Relaxed structures from a DFT study of B on S's site in CdS (F-43m)

They can include metastable forms and reference structures, such as a clean host or a free molecule. Learned potentials proposed many of the starting structures, and made any amorphous part.

A periodic cell (BCd27S26, charge -3), relaxed in r2SCAN:
54
Lattice="-8.8163 0 8.8163 0 8.8163 8.8163 -8.8163 8.8163 0" pbc="T T T"
Cd -5.874 2.949 2.94
Cd -8.838 5.915 2.966
Cd -11.711 8.808 2.956
S -4.407 4.428 4.406
S -7.336 7.352 4.398
S -10.307 10.295 4.436
Cd -8.826 8.806 5.831
Cd -2.934 2.949 5.875
Cd -11.75 5.869 5.881
Cd -5.917 5.908 5.874
Cd -14.677 8.808 5.921
Cd -8.815 2.939 5.957
S -7.296 4.408 7.347
S -4.397 7.362 7.332
S -13.19 10.295 7.318
S -7.349 10.281 7.338
S -10.28 13.243 7.348
S -10.269 7.327 7.356
Cd -11.677 2.938 8.812
Cd -8.811 5.808 8.816
Cd -14.666 5.916 8.789
Cd -2.938 5.909 8.843
Cd -11.793 8.806 8.798
Cd -5.875 8.815 8.809
Cd -8.819 11.764 8.811
Cd -14.868 11.554 9.008
Cd -17.376 9.014 9.081
S -10.288 4.412 10.327
S -13.224 7.348 10.288
S -7.344 7.334 10.286
S -10.291 10.281 10.281
S -4.399 10.279 10.289
B -16.17 10.377 10.277
S -13.207 13.234 10.252
S -7.346 13.232 10.284
S -10.285 16.157 10.284
Cd -14.958 9.022 11.479
Cd -17.443 11.556 11.564
Cd -11.753 5.908 11.717
Cd -8.821 8.816 11.757
Cd -11.825 11.755 11.762
Cd -14.693 14.628 11.754
S -10.296 7.362 13.236
S -13.27 10.234 13.175
S -7.341 10.279 13.233
S -16.197 13.228 13.232
S -10.284 13.184 13.233
S -13.228 16.141 13.219
Cd -14.686 11.754 14.619
Cd -11.757 8.92 14.69
Cd -17.597 14.722 14.689
S -10.237 10.229 16.209
S -13.216 13.184 16.16
S -16.167 16.16 16.164

A periodic cell (BCd27S26, charge -1), relaxed in r2SCAN:
54
Lattice="-8.8163 0 8.8163 0 8.8163 8.8163 -8.8163 8.8163 0" pbc="T T T"
Cd -11.608 8.864 2.89
Cd -6.29 8.866 2.93
S -10.144 10.385 4.323
S -4.381 4.368 4.401
S -7.425 7.24 4.506
Cd -11.754 5.904 5.878
Cd -5.819 5.856 5.883
Cd -0.058 5.859 5.874
Cd -14.653 8.842 5.866
Cd -8.85 8.847 5.881
Cd -11.752 11.683 5.876
S -7.475 4.499 7.257
S -4.388 7.334 7.359
S -10.365 7.428 7.375
S -7.334 10.286 7.355
S -13.363 10.384 7.431
S -10.308 13.184 7.356
Cd -11.596 2.912 8.836
Cd -14.629 5.868 8.829
Cd -8.888 5.942 8.824
Cd -5.851 8.829 8.817
Cd -17.204 8.875 8.821
Cd -8.82 11.741 8.829
Cd -6.407 2.955 8.919
Cd -11.894 8.862 8.858
Cd -11.76 14.677 8.861
S -13.34 13.176 10.211
S -10.204 16.188 10.196
S -7.345 7.367 10.285
B -16.161 10.181 10.294
S -10.331 10.29 10.293
S -4.357 10.29 10.274
S -7.345 13.217 10.283
S -10.161 4.365 10.364
S -13.298 7.373 10.373
Cd -17.099 11.78 11.646
Cd -11.745 5.864 11.708
Cd -5.806 5.937 11.743
Cd -8.843 8.828 11.749
Cd -11.906 11.722 11.737
Cd -5.871 11.742 11.735
Cd -8.873 14.684 11.739
S -10.303 7.338 13.216
S -13.306 10.191 13.204
S -7.355 10.285 13.214
S -10.377 13.194 13.176
S -13.135 16.24 13.188
S -16.031 13.318 13.318
Cd -11.754 8.854 14.696
Cd -14.606 11.742 14.725
Cd -8.903 11.741 14.659
S -16.078 16.056 16.065
S -10.195 10.189 16.188
S -13.126 13.191 16.21

A periodic cell (BCd27S26, charge -1, atomic moments summing to 1.1 μB), relaxed in r2SCAN:
54
Lattice="-8.8163 0 8.8163 0 8.8163 8.8163 -8.8163 8.8163 0" pbc="T T T"
Cd -5.882 2.961 2.933
Cd -8.802 5.975 2.933
S -4.392 4.394 4.419
S -7.293 7.377 4.414
S -10.263 10.265 4.41
Cd -8.834 2.971 5.87
Cd -11.75 5.894 5.884
Cd -5.886 5.873 5.883
Cd -8.79 8.795 5.882
Cd -2.928 8.775 5.887
Cd -11.742 11.731 5.888
S -7.333 4.38 7.362
S -10.276 7.342 7.375
S -4.405 7.318 7.37
S -13.225 10.268 7.365
S -7.335 10.29 7.357
S -10.278 13.215 7.358
Cd -11.737 2.969 8.814
Cd -8.816 5.844 8.826
Cd -14.689 5.975 8.841
Cd -5.873 8.817 8.821
Cd -8.797 11.772 8.836
Cd -8.683 0.329 8.875
Cd -11.77 8.801 8.858
Cd -14.854 11.58 8.911
Cd -11.743 14.689 8.861
S -10.24 16.222 10.223
S -10.238 4.357 10.33
S -7.341 7.331 10.29
B -16.142 10.22 10.305
S -10.277 10.292 10.299
S -4.402 10.291 10.287
S -13.258 13.168 10.258
S -7.34 13.257 10.293
S -13.245 7.399 10.366
Cd -11.75 5.874 11.735
Cd -14.808 9.123 11.717
Cd -17.472 11.582 11.664
Cd -11.724 17.62 11.73
Cd -8.81 8.816 11.756
Cd -11.763 11.777 11.772
Cd -14.686 14.659 11.753
S -10.264 7.319 13.223
S -7.345 10.291 13.226
S -16.161 13.192 13.222
S -10.272 13.27 13.201
S -13.222 16.158 13.208
S -13.166 10.298 13.29
Cd -14.662 11.778 14.71
Cd -17.6 14.69 14.708
Cd -14.698 17.622 14.702
S -10.323 10.306 16.117
S -13.228 13.269 16.197
S -16.196 16.204 16.181

A periodic cell (BCd27S26, charge +1), relaxed in r2SCAN:
54
Lattice="-8.8163 0 8.8163 0 8.8163 8.8163 -8.8163 8.8163 0" pbc="T T T"
Cd -2.875 0.098 2.934
Cd -5.794 8.346 3.004
S -10.147 10.371 4.313
S -4.38 4.373 4.374
S -7.398 7.226 4.483
Cd -11.741 11.707 5.827
Cd -5.861 5.721 5.912
Cd -8.882 8.832 5.856
Cd -0.142 6.037 6.015
Cd -2.807 8.736 6.002
Cd -6.109 11.953 6.04
S -7.365 4.313 7.339
S -10.295 7.303 7.324
S -4.47 7.368 7.31
S -13.257 10.301 7.317
S -7.396 10.257 7.364
S -10.382 13.222 7.414
Cd -2.614 6.309 8.601
Cd -6.521 2.296 8.738
Cd -11.796 8.817 8.72
Cd -11.685 2.963 8.843
Cd -8.846 5.794 8.782
Cd -8.841 11.764 8.836
Cd -5.893 8.865 8.855
Cd -17.288 9.206 8.962
S -13.129 7.211 10.23
S -7.385 7.33 10.22
S -10.318 10.235 10.239
S -4.385 10.299 10.264
S -7.335 13.214 10.259
S -10.101 16.37 10.257
S -10.085 4.223 10.352
S -13.865 12.678 10.523
Cd -17.133 11.524 11.621
B -14.837 11.527 11.573
Cd -11.625 5.702 11.699
Cd -8.807 8.824 11.718
Cd -5.883 11.739 11.74
Cd -11.691 11.765 11.652
Cd -8.833 14.682 11.679
Cd -6.078 5.98 11.88
S -13.798 10.561 12.795
S -10.337 13.234 13.137
S -13.18 16.168 13.117
S -10.373 7.381 13.16
S -7.344 10.253 13.196
S -16.335 13.423 13.408
Cd -8.838 11.776 14.599
Cd -11.786 14.709 14.649
Cd -14.663 17.593 14.659
S -10.281 10.308 16.121
S -13.178 13.196 16.156
S -16.179 16.223 16.195
Cd -14.723 14.684 17.547

A periodic cell (BCd27S26, charge +1, atomic moments summing to 1.1 μB), relaxed in r2SCAN:
54
Lattice="-8.8163 0 8.8163 0 8.8163 8.8163 -8.8163 8.8163 0" pbc="T T T"
Cd -11.7 8.767 2.993
Cd -6.132 9.076 3.02
Cd -3.363 6.315 3.16
Cd -8.34 11.267 3.397
S -4.361 4.387 4.334
S -7.42 7.401 4.41
S -10.286 10.191 4.571
Cd -5.839 5.921 5.772
Cd -5.877 -0.001 5.876
Cd -11.741 5.874 5.944
Cd -11.758 11.783 5.925
Cd -8.832 14.699 5.935
Cd -8.858 8.721 6.09
Cd -5.782 11.8 6.085
S -7.284 4.411 7.141
S -4.407 7.348 7.304
S -13.281 10.321 7.369
S -7.323 10.256 7.426
S -10.289 13.223 7.382
S -10.317 7.237 7.563
Cd -6.079 2.86 8.841
Cd -8.602 5.804 8.769
Cd -2.963 5.9 8.819
Cd -11.797 8.895 8.838
Cd -2.864 11.542 8.764
Cd -8.82 11.758 8.848
Cd -5.946 14.729 8.837
Cd -8.741 0.181 8.868
Cd -5.835 8.784 8.87
B -8.16 2.278 9.761
S -9.43 3.552 10.016
S -13.299 13.183 10.206
S -10.26 16.218 10.223
S -7.307 7.284 10.334
S -13.481 7.595 10.303
S -4.342 10.246 10.335
S -10.306 10.296 10.316
S -7.362 13.237 10.312
Cd -8.799 8.825 11.71
Cd -5.881 11.743 11.707
Cd -11.809 11.81 11.722
Cd -8.866 14.734 11.728
Cd -14.644 14.632 11.803
S -10.258 7.298 13.164
S -7.316 10.256 13.177
S -13.279 10.352 13.236
S -10.335 13.262 13.189
S -13.202 16.129 13.273
S -16.078 13.212 13.383
Cd -11.778 8.792 14.603
Cd -8.824 11.769 14.563
S -10.267 10.22 15.975
S -16.196 16.217 16.196
S -13.115 13.249 16.376

A periodic cell (BCd27S26, charge +3), relaxed in r2SCAN:
54
Lattice="-8.8163 0 8.8163 0 8.8163 8.8163 -8.8163 8.8163 0" pbc="T T T"
Cd -2.915 2.996 0.118
Cd -2.837 5.714 2.926
Cd -2.9 0.12 2.994
Cd -5.735 8.335 3.096
S -10.072 10.364 4.253
S -4.397 4.374 4.411
S -7.462 7.274 4.433
Cd -11.625 11.719 5.72
Cd -5.939 5.79 5.81
Cd -11.776 5.901 5.893
Cd -8.881 8.862 5.88
Cd -0.111 5.982 5.975
Cd -2.814 8.59 6.123
Cd -6.07 11.96 6.079
S -13.127 10.238 7.237
S -7.503 4.409 7.267
S -10.285 7.335 7.334
S -4.548 7.298 7.362
S -7.361 10.253 7.353
S -10.348 13.189 7.395
Cd -5.778 3.054 8.29
Cd -0.243 8.625 8.616
Cd -2.8 6.075 8.652
Cd -11.736 8.794 8.797
Cd -8.806 11.731 8.829
Cd -5.863 14.643 8.826
Cd -8.904 5.869 8.857
Cd -5.905 8.885 8.89
S -7.398 7.357 10.246
S -13.125 7.241 10.266
S -10.312 10.268 10.262
S -4.384 10.284 10.299
S -7.337 13.188 10.275
S -10.305 16.153 10.346
S -10.102 4.254 10.379
S -13.813 12.766 10.535
B -14.827 11.511 11.448
Cd -17.125 11.619 11.582
Cd -8.831 8.838 11.732
Cd -11.66 11.764 11.7
Cd -8.827 14.588 11.727
Cd -5.869 11.74 11.752
Cd -6.074 6.094 11.922
S -13.823 10.621 12.716
S -10.368 7.386 13.2
S -7.347 10.253 13.2
S -10.358 13.217 13.209
S -13.16 16.182 13.191
S -16.266 13.391 13.373
Cd -5.864 8.806 14.627
Cd -8.861 11.711 14.565
S -10.337 10.33 16.154
S -13.162 13.203 16.197
S -16.118 16.212 16.226

A periodic cell (BCd27S26, charge -2, atomic moments summing to 0.6 μB), relaxed in r2SCAN:
54
Lattice="-8.8163 0 8.8163 0 8.8163 8.8163 -8.8163 8.8163 0" pbc="T T T"
Cd -6.214 8.929 2.839
Cd -5.869 2.936 2.935
Cd -11.645 8.838 2.924
S -4.38 4.387 4.405
S -10.205 10.352 4.362
S -7.382 7.28 4.462
Cd -11.746 5.876 5.885
Cd -5.842 5.877 5.874
Cd -0.02 5.868 5.865
Cd -14.66 8.829 5.917
Cd -8.843 8.827 5.85
Cd -11.751 11.685 5.877
S -7.387 4.461 7.302
S -4.385 7.344 7.349
S -7.341 10.279 7.345
S -10.299 13.202 7.346
S -10.325 7.388 7.367
S -13.289 10.354 7.4
Cd -11.635 2.91 8.828
Cd -14.643 5.885 8.82
Cd -8.856 5.893 8.812
Cd -11.856 8.84 8.84
Cd -5.865 8.818 8.812
Cd -8.819 11.753 8.817
Cd -17.295 8.912 8.926
Cd -11.76 14.683 8.854
Cd -6.281 2.898 9.004
S -13.275 13.203 10.247
S -10.251 16.159 10.238
S -10.212 4.381 10.335
S -7.338 7.346 10.29
S -13.257 7.353 10.34
B -16.158 10.221 10.282
S -10.305 10.283 10.289
S -4.377 10.277 10.285
S -7.344 13.216 10.288
Cd -17.214 11.706 11.578
Cd -11.741 5.871 11.702
Cd -8.823 8.822 11.755
Cd -11.858 11.731 11.751
Cd -14.635 14.714 11.768
Cd -8.859 14.7 11.76
S -10.295 7.341 13.218
S -13.276 10.21 13.2
S -7.341 10.277 13.231
S -10.327 13.182 13.209
S -13.167 16.202 13.222
S -16.094 13.271 13.275
Cd -11.747 8.879 14.689
Cd -14.635 11.741 14.684
Cd -8.853 11.742 14.72
S -16.118 16.085 16.109
S -10.218 10.202 16.193
S -13.165 13.184 16.194

A periodic cell (BCd27S26, atomic moments summing to 0.5 μB), relaxed in r2SCAN:
54
Lattice="-8.8163 0 8.8163 0 8.8163 8.8163 -8.8163 8.8163 0" pbc="T T T"
Cd -2.898 0.064 2.921
S -4.389 4.383 4.332
S -7.331 7.383 4.318
S -10.215 10.304 4.389
Cd -2.979 2.913 5.834
Cd -5.902 5.83 5.76
Cd -11.755 5.915 5.875
Cd -0.173 6.034 5.948
Cd -8.827 8.77 5.865
Cd -5.978 11.995 6.16
S -7.336 4.37 7.267
S -4.504 7.395 7.256
S -13.274 10.247 7.28
S -10.258 7.304 7.39
S -7.404 10.276 7.38
S -10.409 13.238 7.393
Cd -2.593 6.415 8.485
Cd -6.495 2.338 8.682
Cd -8.82 5.741 8.828
Cd -14.709 5.957 8.783
Cd -11.846 8.781 8.772
Cd -8.874 11.775 8.825
Cd -8.511 0.462 8.866
Cd -11.579 2.946 8.873
Cd -5.909 8.849 8.851
S -10.327 10.239 10.249
S -4.376 10.295 10.246
S -7.354 13.229 10.233
S -10.101 16.399 10.211
S -13.24 7.326 10.328
S -7.322 7.266 10.264
S -10.015 4.182 10.449
S -13.956 12.338 10.675
Cd -15.137 8.849 11.251
Cd -11.662 5.752 11.629
Cd -8.807 8.78 11.698
Cd -5.89 11.75 11.698
Cd -8.798 14.744 11.674
B -14.628 11.002 11.803
Cd -11.635 11.746 11.769
Cd -14.815 14.588 11.832
Cd -17.036 11.383 11.912
S -10.407 7.396 13.15
S -13.189 16.095 13.094
S -7.351 10.257 13.162
S -10.273 13.305 13.151
S -13.429 10.612 13.278
S -16.292 13.361 13.466
Cd -5.871 8.737 14.6
Cd -11.9 8.886 14.553
Cd -8.844 11.759 14.62
S -10.359 10.26 16.024
S -16.209 16.212 16.157
S -13.103 13.288 16.302

A periodic cell (BCd27S26, atomic moments summing to 1.7 μB), relaxed in r2SCAN:
54
Lattice="-8.8163 0 8.8163 0 8.8163 8.8163 -8.8163 8.8163 0" pbc="T T T"
Cd -8.818 5.882 2.943
Cd -11.736 8.823 2.943
S -4.408 4.407 4.406
S -7.348 7.366 4.394
S -10.261 10.293 4.403
Cd -8.819 2.946 5.875
Cd -2.936 2.949 5.879
Cd -11.753 5.885 5.878
Cd -5.886 5.889 5.874
Cd -8.812 8.821 5.894
S -4.409 7.349 7.347
S -10.278 13.224 7.349
S -7.336 4.389 7.36
S -10.286 7.343 7.355
S -13.244 10.293 7.355
S -7.339 10.285 7.356
Cd -11.718 2.943 8.814
Cd -14.687 5.881 8.811
Cd -8.814 5.871 8.816
Cd -2.938 5.885 8.808
Cd -11.769 8.822 8.811
Cd -5.871 8.826 8.829
Cd -8.817 11.753 8.823
Cd -17.529 8.906 8.908
Cd -14.792 11.663 8.906
S -10.255 4.389 10.311
S -7.345 7.342 10.284
S -13.242 7.363 10.295
B -16.163 10.307 10.286
S -10.299 10.286 10.281
S -4.388 10.285 10.287
S -13.245 13.206 10.264
S -7.346 13.224 10.283
S -10.263 16.177 10.275
Cd -5.879 5.874 11.75
Cd -8.821 8.826 11.735
Cd -14.79 8.907 11.663
Cd -17.527 11.661 11.667
Cd -5.873 11.757 11.741
Cd -11.749 5.888 11.759
Cd -11.784 11.756 11.755
S -10.276 7.35 13.225
S -13.25 10.27 13.206
S -7.349 10.285 13.211
S -16.165 13.206 13.212
S -10.294 13.217 13.217
S -13.219 16.157 13.216
Cd -11.754 8.828 14.691
Cd -5.878 8.823 14.674
Cd -14.686 11.76 14.694
Cd -17.62 14.704 14.695
S -10.253 10.267 16.18
S -13.211 13.216 16.169
S -16.156 16.18 16.177

A periodic cell (BCd27S26, charge +2, atomic moments summing to 0.6 μB), relaxed in r2SCAN:
54
Lattice="-8.8163 0 8.8163 0 8.8163 8.8163 -8.8163 8.8163 0" pbc="T T T"
Cd -2.857 5.704 2.929
Cd -2.841 0.131 2.95
Cd -5.778 8.249 3.081
S -10.096 10.402 4.309
S -4.382 4.34 4.417
S -7.389 7.169 4.56
Cd -8.864 8.842 5.859
Cd -11.735 11.674 5.858
Cd -5.841 5.669 5.985
Cd -0.117 5.97 5.964
Cd -6.092 11.934 6
Cd -2.695 8.597 6.151
S -10.32 7.344 7.31
S -7.348 10.247 7.346
S -7.422 4.289 7.375
S -4.437 7.3 7.391
S -13.319 10.318 7.372
S -10.336 13.19 7.406
Cd -2.578 6.218 8.674
Cd -11.825 8.818 8.735
Cd -6.512 2.378 8.804
Cd -11.738 2.974 8.845
Cd -8.881 5.849 8.768
Cd -8.802 11.724 8.835
Cd -5.867 8.863 8.864
Cd -17.362 9.092 8.882
S -13.143 7.201 10.239
S -7.415 7.366 10.204
S -10.343 10.25 10.23
S -10.149 4.282 10.317
S -4.376 10.295 10.283
S -7.333 13.203 10.266
S -10.079 16.343 10.306
S -13.817 12.83 10.448
B -14.801 11.604 11.369
Cd -17.202 11.65 11.525
Cd -11.704 11.794 11.619
Cd -8.834 8.848 11.71
Cd -5.879 11.738 11.746
Cd -8.809 14.645 11.729
Cd -6.064 6.089 11.864
S -13.906 10.593 12.617
S -10.373 13.224 13.148
S -13.165 16.214 13.131
S -10.359 7.369 13.168
S -7.361 10.258 13.191
S -16.289 13.387 13.31
Cd -5.849 8.814 14.645
Cd -8.85 11.777 14.574
Cd -11.794 14.727 14.654
S -13.194 13.194 16.126
S -10.257 10.326 16.168
S -16.167 16.208 16.174
Cd -14.717 14.659 17.562

A periodic cell (BCd27S26, charge +3), relaxed in r2SCAN:
54
Lattice="-8.8163 0 8.8163 0 8.8163 8.8163 -8.8163 8.8163 0" pbc="T T T"
Cd -3.086 5.998 2.925
Cd -5.91 2.918 3.027
Cd -8.806 5.923 3.035
Cd -0.422 3.306 3.14
S -4.458 4.492 4.408
S -7.345 7.434 4.41
S -10.322 10.311 4.41
Cd -0.378 5.725 5.624
Cd -2.918 3.074 5.848
Cd -6.031 11.662 5.815
Cd -11.759 5.893 5.869
Cd -5.951 5.961 5.892
Cd -8.804 8.861 5.874
Cd -3.117 8.873 5.899
Cd -14.566 8.966 5.906
S -10.264 7.353 7.273
S -7.421 4.433 7.358
S -4.472 7.365 7.4
S -7.439 10.326 7.399
S -13.133 10.425 7.364
S -10.32 13.329 7.447
S -15.659 7.827 8.146
Cd -5.586 3.359 8.572
Cd -0.346 8.636 8.692
Cd -11.526 8.987 8.666
Cd -5.903 14.144 8.693
Cd -8.842 5.958 8.818
Cd -5.945 8.868 8.833
Cd -3.013 11.694 8.807
Cd -3.02 5.984 8.922
Cd -8.878 11.782 8.882
S -13.11 7.144 9.714
B -14.66 8.126 9.661
S -10.443 4.51 10.199
S -7.411 7.392 10.297
S -4.472 10.303 10.319
S -10.329 10.332 10.365
S -7.405 13.194 10.383
S -13.257 13.297 10.419
S -10.333 16.183 10.42
Cd -14.872 8.991 11.666
Cd -5.958 6.008 11.777
Cd -8.815 8.878 11.767
Cd -3.059 8.857 11.81
Cd -11.796 11.784 11.837
S -10.415 7.462 13.192
S -13.351 10.275 13.158
S -10.291 13.232 13.244
S -16.237 13.276 13.22
S -7.363 10.245 13.322
S -13.288 16.174 13.306
Cd -8.841 11.775 14.683
S -13.2 13.037 15.956
S -10.322 10.28 16.133

A periodic cell (BCd27S26, charge +3), relaxed in r2SCAN:
54
Lattice="-8.8163 0 8.8163 0 8.8163 8.8163 -8.8163 8.8163 0" pbc="T T T"
Cd -2.994 5.779 2.825
Cd -5.677 8.452 3.032
Cd -0.344 3.206 3.152
S -4.395 4.319 4.337
S -7.314 7.28 4.416
S -10.267 10.196 4.361
Cd -5.885 5.694 5.83
Cd -11.792 11.658 5.828
Cd -5.899 0.022 5.888
Cd -8.715 2.81 5.918
Cd -11.741 5.895 5.893
Cd -0.124 5.902 5.906
Cd -8.789 8.787 5.863
Cd -2.757 8.445 6.133
S -10.26 7.35 7.326
S -13.283 10.298 7.34
S -7.285 10.259 7.25
S -10.36 13.15 7.333
S -7.315 4.294 7.385
S -4.508 7.218 7.361
Cd -0.352 8.403 8.609
Cd -8.812 5.843 8.729
Cd -11.777 8.836 8.718
Cd -8.788 11.708 8.725
Cd -5.915 8.813 8.807
Cd -3.047 11.68 8.794
Cd -11.865 14.541 8.799
Cd -5.91 14.568 8.761
Cd -14.879 11.569 8.876
S -10.321 4.351 10.143
S -13.215 7.267 10.139
S -7.377 7.3 10.217
S -10.253 10.221 10.206
S -7.357 13.137 10.248
S -4.434 10.212 10.271
S -10.386 15.986 10.346
S -13.036 13.305 10.806
B -14.035 11.761 10.887
Cd -8.819 8.766 11.695
Cd -2.994 8.784 11.739
Cd -5.909 11.682 11.731
Cd -8.743 14.618 11.74
Cd -6.013 6.102 11.905
Cd -11.229 11.734 11.877
S -13.734 10.775 12.41
S -10.382 7.307 13.122
S -7.372 10.191 13.181
S -16.283 13.315 13.218
S -13.212 16.189 13.301
S -10.104 13.255 13.414
Cd -14.815 11.89 14.675
S -13.211 13.164 16.085
S -10.321 10.218 16.165
S -16.176 16.121 16.167

A periodic cell (BCd27S26, charge +2, atomic moments summing to 0.5 μB), relaxed in r2SCAN:
54
Lattice="-8.8163 0 8.8163 0 8.8163 8.8163 -8.8163 8.8163 0" pbc="T T T"
Cd -5.954 6.001 0.05
Cd -5.902 2.975 2.935
Cd -8.791 6.016 2.877
Cd -11.68 8.814 3.028
Cd -3.243 6.236 3.199
S -7.34 7.512 4.344
S -10.186 10.289 4.442
S -4.4 4.388 4.466
Cd -5.67 6.226 5.636
Cd -11.701 5.908 5.943
Cd -3.009 8.786 5.851
Cd -8.783 14.635 5.934
Cd -14.62 8.805 5.96
Cd -8.82 8.825 5.998
Cd -11.708 11.71 5.962
Cd -5.866 11.804 5.954
S -4.381 7.356 7.44
S -7.316 10.29 7.418
S -10.269 13.209 7.403
S -10.187 7.248 7.474
S -13.227 10.277 7.477
S -7.65 3.662 7.734
B -9.087 2.734 8.521
Cd -11.674 8.814 8.843
Cd -8.729 5.786 8.909
Cd -5.952 8.793 8.9
Cd -3.316 11.73 8.864
Cd -8.793 11.764 8.873
Cd -11.734 14.639 8.895
Cd -17.45 9.031 8.986
Cd -14.757 11.218 9.381
S -9.856 3.632 9.982
S -10.25 16.283 10.221
S -13.331 7.515 10.33
S -10.252 10.281 10.342
S -13.268 13.142 10.29
S -7.34 13.267 10.32
S -7.305 7.213 10.359
S -4.459 10.19 10.404
Cd -14.904 9.239 11.59
Cd -8.78 8.78 11.709
Cd -17.081 11.24 11.758
Cd -11.728 11.792 11.781
Cd -14.605 14.624 11.865
S -7.249 10.173 13.179
S -16.171 13.159 13.233
S -10.263 13.351 13.169
S -10.238 7.354 13.29
S -13.198 10.343 13.286
S -13.168 16.15 13.287
Cd -8.791 11.731 14.29
S -10.258 10.564 16.184
S -13.272 13.35 16.222
S -16.231 16.26 16.209

A periodic cell (BCd27S26, charge +1), relaxed in r2SCAN:
54
Lattice="-8.8163 0 8.8163 0 8.8163 8.8163 -8.8163 8.8163 0" pbc="T T T"
Cd -3.008 5.894 2.946
Cd -2.998 0.082 2.982
Cd -8.899 6.05 2.969
S -10.301 10.472 4.314
S -4.507 4.492 4.418
S -7.369 7.446 4.43
Cd -0.375 5.448 5.412
Cd -8.901 8.941 5.779
Cd -5.999 11.648 5.759
Cd -8.926 3.01 5.918
Cd -2.992 3.041 5.872
Cd -5.975 5.945 5.944
Cd -5.775 0.197 5.972
Cd -2.973 8.83 5.988
S -10.298 7.414 7.25
S -7.423 4.428 7.396
S -4.478 7.379 7.404
S -7.444 10.322 7.356
S -10.316 13.306 7.398
S -13.299 10.551 7.485
S -15.638 7.914 8.297
Cd -11.635 9.039 8.623
Cd -6.003 14.208 8.683
Cd -8.925 5.933 8.807
Cd -5.955 8.885 8.837
Cd -2.978 11.764 8.794
Cd -2.976 6.004 8.896
Cd -8.894 11.765 8.851
Cd -6.264 2.901 9.096
Cd -8.713 0.65 9.334
S -12.995 7.028 9.708
B -14.505 8.057 9.727
S -10.353 4.427 10.288
S -7.426 7.38 10.28
S -4.489 10.346 10.308
S -13.326 13.238 10.265
S -10.277 16.354 10.274
S -10.346 10.316 10.351
S -7.474 13.213 10.388
Cd -8.633 2.714 11.287
Cd -5.923 5.952 11.732
Cd -14.812 8.981 11.706
Cd -8.826 8.856 11.775
Cd -5.96 11.744 11.837
Cd -11.855 11.83 11.774
S -16.22 13.087 13.007
S -10.363 7.385 13.216
S -13.23 10.23 13.212
S -10.332 13.283 13.2
S -7.416 10.272 13.345
S -13.338 16.238 13.28
Cd -11.81 14.751 14.668
S -13.265 13.085 15.965
S -10.267 10.266 16.226

A periodic cell (BCd27S26, charge +1), relaxed in r2SCAN:
54
Lattice="-8.8163 0 8.8163 0 8.8163 8.8163 -8.8163 8.8163 0" pbc="T T T"
Cd -5.96 6.017 0.072
Cd -8.79 6.054 2.849
Cd -5.899 2.954 2.944
Cd -11.649 8.817 2.985
Cd -3.265 6.27 3.232
S -7.32 7.518 4.346
S -4.397 4.39 4.464
S -10.196 10.283 4.468
Cd -5.646 6.243 5.624
Cd -11.726 5.92 5.926
Cd -14.65 8.798 5.966
Cd -8.821 8.8 6.005
Cd -2.845 8.83 6.001
Cd -11.723 11.703 5.974
Cd -8.779 14.628 5.952
S -4.365 7.345 7.438
S -7.313 10.287 7.416
S -10.279 13.195 7.409
S -10.203 7.235 7.482
S -13.233 10.271 7.476
S -7.664 3.6 7.72
B -8.994 2.479 8.56
Cd -3.298 11.754 8.845
Cd -8.768 5.668 8.871
Cd -11.688 8.802 8.851
Cd -5.951 8.764 8.896
Cd -8.794 11.759 8.884
Cd -11.72 14.647 8.919
Cd -17.368 9.108 8.975
Cd -14.779 11.224 9.371
S -9.817 3.514 9.96
S -10.226 16.3 10.172
S -7.355 7.183 10.312
S -13.269 13.151 10.281
S -7.335 13.261 10.336
S -13.349 7.537 10.367
S -4.462 10.195 10.384
S -10.268 10.281 10.353
Cd -14.902 9.337 11.623
Cd -8.781 8.76 11.706
Cd -17.092 11.273 11.81
Cd -11.767 11.787 11.805
Cd -14.624 14.643 11.838
S -10.282 13.41 13.11
S -7.277 10.184 13.182
S -10.231 7.338 13.298
S -13.14 10.29 13.348
S -16.15 13.179 13.264
S -13.183 16.185 13.254
Cd -8.82 11.794 14.273
Cd -14.644 11.789 14.765
S -10.412 10.738 16.012
S -13.301 13.391 16.233
S -16.237 16.23 16.206
